Relaxed structures: MgCdSeTe

In MgCdSeTe, every Mg atom was replaced by Be or Zn. Each began in the structure of MgCdSeTe, and the atoms and the lattice relaxed within its symmetry.

MgCdSeTe (P3m1), relaxed in PBEsol (VASP):
{"group": "P3m1", "cell": {"a": 4.423, "c": 7.204}, "sites": [["Cd", "1c", "2/3", "1/3", 0.9858], ["Mg", "1a", 0, 0, 0.5164], ["Se", "1a", 0, 0, 0.8728], ["Te", "1c", "2/3", "1/3", 0.3751]]}

MgCdSeTe (P3m1), relaxed in LDA (CP2K):
{"group": "P3m1", "cell": {"a": 4.399, "c": 7.162}, "sites": [["Cd", "1c", "2/3", "1/3", 0.9845], ["Mg", "1a", 0, 0, 0.5162], ["Se", "1a", 0, 0, 0.8744], ["Te", "1c", "2/3", "1/3", 0.3749]]}

BeCdSeTe (P3m1), relaxed in PBEsol (VASP):
{"group": "P3m1", "cell": {"a": 4.106, "c": 6.844}, "sites": [["Be", "1a", 0, 0, 0.5148], ["Cd", "1c", "2/3", "1/3", 0.9966], ["Se", "1a", 0, 0, 0.8373], ["Te", "1c", "2/3", "1/3", 0.4013]]}

ZnCdSeTe (P3m1), relaxed in LDA (CP2K):
{"group": "P3m1", "cell": {"a": 4.256, "c": 6.991}, "sites": [["Cd", "1c", "2/3", "1/3", 0.9896], ["Se", "1a", 0, 0, 0.8597], ["Te", "1c", "2/3", "1/3", 0.388], ["Zn", "1a", 0, 0, 0.5127]]}
